Relaxed structures: TaZnAl2

In TaZnAl2, one Ta atom in 8 was replaced by Mo or Sn. All runs used one cell of 32 atoms, in which the atoms and the lattice relaxed.

TaZnAl2 (P4/mmm), relaxed in r2SCAN+D3(BJ)-ATM:
{"group": "P4/mmm", "cell": {"a": 3.956, "c": 3.854}, "sites": [["Al", "2e", 0, 0.5, 0.5], ["Ta", "1a", 0, 0, 0], ["Zn", "1c", 0.5, 0.5, 0]]}

TaZnAl2 (P4/mmm), relaxed in HISS:
{"group": "P4/mmm", "cell": {"a": 3.97, "c": 3.865}, "sites": [["Al", "2e", 0, 0.5, 0.5], ["Ta", "1a", 0, 0, 0], ["Zn", "1c", 0.5, 0.5, 0]]}

Mo substituting for Ta in TaZnAl2 (P4/mmm), 1 in 8, relaxed in r2SCAN:
{"group": "I4/mmm", "cell": {"a": 7.939, "c": 15.385}, "sites": [["Al", "16n", 0, 0.2492, 0.1235], ["Al", "16n", 0, 0.2507, 0.3751], ["Mo", "2a", 0, 0, 0], ["Ta", "2b", 0, 0, 0.5], ["Ta", "4c", 0, 0.5, 0], ["Ta", "4d", 0, 0.5, 0.25], ["Ta", "4e", 0, 0, 0.2491], ["Zn", "8f", 0.25, 0.25, 0.25], ["Zn", "8h", 0.2499, 0.2499, 0.5]]}

Mo substituting for Ta in TaZnAl2 (P4/mmm), 1 in 8, relaxed in PBEsol:
{"group": "I4/mmm", "cell": {"a": 7.922, "c": 15.342}, "sites": [["Al", "16n", 0, 0.249, 0.1233], ["Al", "16n", 0, 0.2507, 0.3751], ["Mo", "2a", 0, 0, 0], ["Ta", "2b", 0, 0, 0.5], ["Ta", "4c", 0, 0.5, 0], ["Ta", "4d", 0, 0.5, 0.25], ["Ta", "4e", 0, 0, 0.2492], ["Zn", "8f", 0.25, 0.25, 0.25], ["Zn", "8h", 0.2498, 0.2498, 0]]}

Mo substituting for Ta in TaZnAl2 (P4/mmm), 1 in 8, relaxed in r2SCAN+D3(BJ)-ATM:
{"group": "I4/mmm", "cell": {"a": 7.912, "c": 15.327}, "sites": [["Al", "16n", 0, 0.2492, 0.1235], ["Al", "16n", 0, 0.2507, 0.3751], ["Mo", "2a", 0, 0, 0], ["Ta", "2b", 0, 0, 0.5], ["Ta", "4c", 0, 0.5, 0], ["Ta", "4d", 0, 0.5, 0.25], ["Ta", "4e", 0, 0, 0.2491], ["Zn", "8f", 0.25, 0.25, 0.25], ["Zn", "8h", 0.2499, 0.2499, 0.5]]}

Mo substituting for Ta in TaZnAl2 (P4/mmm), 1 in 8, relaxed in HISS:
{"group": "I4/mmm", "cell": {"a": 7.934, "c": 15.385}, "sites": [["Al", "16n", 0, 0.2492, 0.1237], ["Al", "16n", 0, 0.2508, 0.3751], ["Mo", "2a", 0, 0, 0], ["Ta", "2b", 0, 0, 0.5], ["Ta", "4c", 0, 0.5, 0], ["Ta", "4d", 0, 0.5, 0.25], ["Ta", "4e", 0, 0, 0.2487], ["Zn", "8f", 0.25, 0.25, 0.25], ["Zn", "8h", 0.2498, 0.2498, 0.5]]}

Mo substituting for Ta in TaZnAl2 (P4/mmm), 1 in 8, relaxed in HSE06:
{"group": "I4/mmm", "cell": {"a": 7.967, "c": 15.419}, "sites": [["Al", "16n", 0, 0.2492, 0.1233], ["Al", "16n", 0, 0.2508, 0.3751], ["Mo", "2a", 0, 0, 0], ["Ta", "2b", 0, 0, 0.5], ["Ta", "4c", 0, 0.5, 0], ["Ta", "4d", 0, 0.5, 0.25], ["Ta", "4e", 0, 0, 0.2486], ["Zn", "8f", 0.25, 0.25, 0.25], ["Zn", "8h", 0.2499, 0.2499, 0.5]]}

Sn substituting for Ta in TaZnAl2 (P4/mmm), 1 in 8, relaxed in r2SCAN:
{"group": "I4/mmm", "cell": {"a": 7.986, "c": 15.676}, "sites": [["Al", "16n", 0, 0.2515, 0.3763], ["Al", "16n", 0, 0.2517, 0.1274], ["Sn", "2a", 0, 0, 0], ["Ta", "2b", 0, 0, 0.5], ["Ta", "4c", 0, 0.5, 0], ["Ta", "4d", 0, 0.5, 0.25], ["Ta", "4e", 0, 0, 0.2539], ["Zn", "8f", 0.25, 0.25, 0.25], ["Zn", "8h", 0.2482, 0.2482, 0.5]]}

Sn substituting for Ta in TaZnAl2 (P4/mmm), 1 in 8, relaxed in PBEsol:
{"group": "I4/mmm", "cell": {"a": 7.965, "c": 15.656}, "sites": [["Al", "16n", 0, 0.2512, 0.3761], ["Al", "16n", 0, 0.2521, 0.1276], ["Sn", "2a", 0, 0, 0], ["Ta", "2b", 0, 0, 0.5], ["Ta", "4c", 0, 0.5, 0], ["Ta", "4d", 0, 0.5, 0.25], ["Ta", "4e", 0, 0, 0.2533], ["Zn", "8f", 0.25, 0.25, 0.25], ["Zn", "8h", 0.2478, 0.2478, 0.5]]}

Sn substituting for Ta in TaZnAl2 (P4/mmm), 1 in 8, relaxed in r2SCAN+D3(BJ)-ATM:
{"group": "I4/mmm", "cell": {"a": 7.955, "c": 15.621}, "sites": [["Al", "16n", 0, 0.2516, 0.3763], ["Al", "16n", 0, 0.2516, 0.1273], ["Sn", "2a", 0, 0, 0], ["Ta", "2b", 0, 0, 0.5], ["Ta", "4c", 0, 0.5, 0], ["Ta", "4d", 0, 0.5, 0.25], ["Ta", "4e", 0, 0, 0.2539], ["Zn", "8f", 0.25, 0.25, 0.25], ["Zn", "8h", 0.2483, 0.2483, 0.5]]}

Sn substituting for Ta in TaZnAl2 (P4/mmm), 1 in 8, relaxed in HISS:
{"group": "I4/mmm", "cell": {"a": 7.995, "c": 15.655}, "sites": [["Al", "16n", 0, 0.2516, 0.1272], ["Al", "16n", 0, 0.252, 0.3765], ["Sn", "2a", 0, 0, 0], ["Ta", "2b", 0, 0, 0.5], ["Ta", "4c", 0, 0.5, 0], ["Ta", "4d", 0, 0.5, 0.25], ["Ta", "4e", 0, 0, 0.2548], ["Zn", "8f", 0.25, 0.25, 0.25], ["Zn", "8h", 0.2489, 0.2489, 0.5]]}

Sn substituting for Ta in TaZnAl2 (P4/mmm), 1 in 8, relaxed in HSE06:
{"group": "I4/mmm", "cell": {"a": 8.021, "c": 15.718}, "sites": [["Al", "16n", 0, 0.2517, 0.3764], ["Al", "16n", 0, 0.2518, 0.1274], ["Sn", "2a", 0, 0, 0], ["Ta", "2b", 0, 0, 0.5], ["Ta", "4c", 0, 0.5, 0], ["Ta", "4d", 0, 0.5, 0.25], ["Ta", "4e", 0, 0, 0.2545], ["Zn", "8f", 0.25, 0.25, 0.25], ["Zn", "8h", 0.2485, 0.2485, 0.5]]}
